Relaxed structures: NiCrO4

A uniaxial stress strained NiCrO4 along [100]. Positive strain is tensile. The atoms and the rest of the lattice relaxed, so that the only stress is the imposed one.

NiCrO4 (Cmcm), spin-polarized, relaxed in r2SCAN (VASP):
{"group": "Cmcm", "cell": {"a": 5.47, "b": 8.158, "c": 6.108}, "sites": [["Cr", "4c", 0, 0.3583, 0.75], ["Ni", "4a", 0, 0, 0], ["O", "8f", 0, 0.2407, 0.5342], ["O", "8g", 0.2428, 0.0233, 0.25]]}

NiCrO4 (Cmcm), -1% uniaxial strain along [100], spin-polarized, relaxed in r2SCAN (VASP):
{"group": "Cmcm", "cell": {"a": 5.415, "b": 8.189, "c": 6.136}, "sites": [["Cr", "4c", 0, 0.3569, 0.75], ["Ni", "4a", 0, 0, 0], ["O", "8f", 0, 0.2399, 0.535], ["O", "8g", 0.2422, 0.0238, 0.25]]}

NiCrO4 (Cmcm), -1% uniaxial strain along [100], spin-polarized, relaxed in PBEsol (VASP):
{"group": "Cmcm", "cell": {"a": 5.375, "b": 8.121, "c": 6.084}, "sites": [["Cr", "4c", 0, 0.3558, 0.75], ["Ni", "4a", 0, 0, 0], ["O", "8f", 0, 0.2363, 0.5357], ["O", "8g", 0.2403, 0.0243, 0.25]]}

NiCrO4 (Cmcm), -0.5% uniaxial strain along [100], spin-polarized, relaxed in r2SCAN (VASP):
{"group": "Cmcm", "cell": {"a": 5.442, "b": 8.174, "c": 6.121}, "sites": [["Cr", "4c", 0, 0.3576, 0.75], ["Ni", "4a", 0, 0, 0], ["O", "8f", 0, 0.2403, 0.5346], ["O", "8g", 0.2425, 0.0235, 0.25]]}

NiCrO4 (Cmcm), -0.5% uniaxial strain along [100], spin-polarized, relaxed in PBEsol (VASP):
{"group": "Cmcm", "cell": {"a": 5.402, "b": 8.105, "c": 6.07}, "sites": [["Cr", "4c", 0, 0.3565, 0.75], ["Ni", "4a", 0, 0, 0], ["O", "8f", 0, 0.2367, 0.5353], ["O", "8g", 0.2406, 0.024, 0.25]]}

NiCrO4 (Cmcm), +0.5% uniaxial strain along [100], spin-polarized, relaxed in r2SCAN (VASP):
{"group": "Cmcm", "cell": {"a": 5.497, "b": 8.144, "c": 6.093}, "sites": [["Cr", "4c", 0, 0.359, 0.75], ["Ni", "4a", 0, 0, 0], ["O", "8f", 0, 0.2411, 0.5338], ["O", "8g", 0.2431, 0.023, 0.25]]}

NiCrO4 (Cmcm), +0.5% uniaxial strain along [100], spin-polarized, relaxed in PBEsol (VASP):
{"group": "Cmcm", "cell": {"a": 5.457, "b": 8.073, "c": 6.041}, "sites": [["Cr", "4c", 0, 0.358, 0.75], ["Ni", "4a", 0, 0, 0], ["O", "8f", 0, 0.2375, 0.5345], ["O", "8g", 0.2412, 0.0234, 0.25]]}

NiCrO4 (Cmcm), +1% uniaxial strain along [100], spin-polarized, relaxed in r2SCAN (VASP):
{"group": "Cmcm", "cell": {"a": 5.524, "b": 8.13, "c": 6.08}, "sites": [["Cr", "4c", 0, 0.3597, 0.75], ["Ni", "4a", 0, 0, 0], ["O", "8f", 0, 0.2414, 0.5335], ["O", "8g", 0.2435, 0.0228, 0.25]]}

NiCrO4 (Cmcm), +1% uniaxial strain along [100], spin-polarized, relaxed in PBEsol (VASP):
{"group": "Cmcm", "cell": {"a": 5.484, "b": 8.057, "c": 6.027}, "sites": [["Cr", "4c", 0, 0.3587, 0.75], ["Ni", "4a", 0, 0, 0], ["O", "8f", 0, 0.2379, 0.5341], ["O", "8g", 0.2415, 0.0231, 0.25]]}

NiCrO4 (Cmcm), +1% uniaxial strain along [100], other dimensions held, spin-polarized, relaxed in r2SCAN (VASP):
{"group": "Cmcm", "cell": {"a": 5.524, "b": 8.159, "c": 6.107}, "sites": [["Cr", "4c", 0, 0.3589, 0.75], ["Ni", "4a", 0, 0, 0], ["O", "8f", 0, 0.2408, 0.5347], ["O", "8g", 0.2434, 0.0239, 0.25]]}

NiCrO4 (Cmcm), +1% uniaxial strain along [100], other dimensions held, spin-polarized, relaxed in PBEsol (VASP):
{"group": "Cmcm", "cell": {"a": 5.484, "b": 8.089, "c": 6.055}, "sites": [["Cr", "4c", 0, 0.3578, 0.75], ["Ni", "4a", 0, 0, 0], ["O", "8f", 0, 0.2371, 0.5354], ["O", "8g", 0.2414, 0.0244, 0.25]]}
